Orthorhombic Cr3MoFe2 from first principles

This crystal was modelled from Cr2Fe (Fmmm) by replacing 25% of the Cr by Mo in an ordered pattern.

Method
PBEsol: plane-wave DFT (Quantum ESPRESSO), gave the structure
MACE-MPA-0: machine-learned potential, relaxed for itself

Computing times, on virtual CPUs of a shared Intel Xeon server
Method | k-points | One run
PBEsol (Quantum ESPRESSO) | 13×9×9 | 4.7 min on 16 CPUs
SCAN+rVV10 (VASP) | 13×9×9 | not given
r2SCAN (VASP) | 13×9×9 | not given
MACE-MPA-0 | n/a | under 1 s on 1 CPU
PBEsol+DMFT (w2dynamics) | 12×10×10 | not given
One run is the wall time to compute the 6-atom cell from scratch, at fixed geometry with those k-points, plus any analysis of its bands, orbitals and charges, which differs between methods. DMFT's k-points and times are for primitive cells, which can have fewer atoms, and one run covers its bands and all the iterations of its loop.

The density of states is a broadened average over interpolated bands, and can be 20% or more from the value at the Fermi level itself. The spins were started parallel, and another order may lie lower.

Structure
data_Cr3MoFe2
_symmetry_space_group_name_H-M 'Amm2'
_symmetry_Int_Tables_number 38
_cell_length_a 2.928
_cell_length_b 3.981
_cell_length_c 12.107
_cell_angle_alpha 90
_cell_angle_beta 90
_cell_angle_gamma 90
loop_
_atom_site_label
_atom_site_fract_x
_atom_site_fract_y
_atom_site_fract_z
Mo1 0.5 0 0.1645
Cr1 0 0 0.6692
Cr2 0 0 0.3388
Cr3 0.5 0 0.8351
Fe1 0 0 0.9944
Fe2 0.5 0 0.498

Properties
Formation energy (eV/atom): PBEsol gives 0.084, MACE-MPA-0 gives 0.102
Spin moment per atom (μB): PBEsol gives 0.65
Volume per atom (Å³): PBEsol gives 11.76, MACE-MPA-0 gives 12.49
Bulk modulus (GPa): MACE-MPA-0 gives 192
Density of states within 0.4 eV of E_F (states/eV per atom): PBEsol gives 0.90

It has no band gap in PBEsol, and the states at the Fermi level are mainly Cr d and Fe d. Dynamical mean-field theory (PBEsol+DMFT in w2dynamics; U = 4.5 eV and J = 0.7 eV on Cr d; U = 6.6 eV and J = 0.82 eV on Fe d; U = 3.2 eV and J = 0.53 eV on Mo d) describes the paramagnet at 600 K. Such results depend on U and J. The paramagnet is a bad metal, in which d electrons of Fe scatter too strongly to form quasiparticles, so it has no mass enhancement. It has unscreened d moments of up to 1.5 μB.

Stability
At 0 K, MACE-MPA-0 finds no imaginary vibration in a supercell of 24 atoms. In PBEsol it is unstable against its elements.